Crystal record: InPbSb (P63mc)

This crystal was derived from InSnSb (P63mc) by replacing Sn by Pb.

The geometry is from r2SCAN (our DFT code, 500 eV cutoff) under symmetry constraints. Values from the hybrid HSE06 (our DFT code) and PBEsol (our DFT code) follow a separate relaxation.

Computing times, on virtual CPUs of a shared AMD EPYC server
Method | k-points | One run
r2SCAN (our DFT code) | 11×11×4 | 86 s on 1 CPU
r2SCAN (VASP) | 11×11×4 | not given
PBEsol (our DFT code) | 11×11×4 | 50 s on 1 CPU
rSCAN (VASP) | 11×11×4 | not given
OFR2 (VASP) | 11×11×4 | not given
HSE06 (our DFT code) | 9×9×3 | 94 s on 6 CPUs
One run is the wall time to compute the 6-atom cell from scratch, at fixed geometry with those k-points, plus any analysis of its bands, orbitals and charges, which differs between methods.

HSE06 tends to make a metal's bands too wide and its moments too large, so a GGA is often nearer to measurement. The density of states is a broadened average over interpolated bands, and can be 20% or more from the value at the Fermi level itself.

The crystal is hexagonal (P63mc). Its primitive cell in POSCAR format:
InPbSb
1.0
0 3.8198 2.2053
0 -3.8198 2.2053
11.379 0 0
In Pb Sb
2 2 2
Direct
0.3333 0.6667 0.0113
0.6667 0.3333 0.5113
0.3333 0.6667 0.3191
0.6667 0.3333 0.8191
0 0 0.1566
0 0 0.6566

At 0 K, r2SCAN finds no imaginary vibration at the zone centre.

Property | Method and value
Formation energy (eV/atom) | r2SCAN gives −0.047, HSE06 gives −0.009, PBEsol gives 0.026
Volume per atom (Å³) | r2SCAN gives 31.95, HSE06 gives 32.06, PBEsol gives 30.47
Bulk modulus (GPa) | HSE06 gives 22, PBEsol gives 36
Density of states at E_F (states/eV per atom) | r2SCAN gives 0.30, HSE06 gives 0.31, PBEsol gives 0.38
Shear modulus (GPa) | HSE06 gives 15, PBEsol gives 18
Debye temperature from elasticity (K) | HSE06 gives 146, PBEsol gives 157

It has no band gap in r2SCAN, and the states at the Fermi level are mainly Pb p, In p and Sb p. It has none in HSE06 either. With 14×14×5 k-points in place of 11×11×4, r2SCAN gives a density of states at E_F of 0.36 states/eV per atom.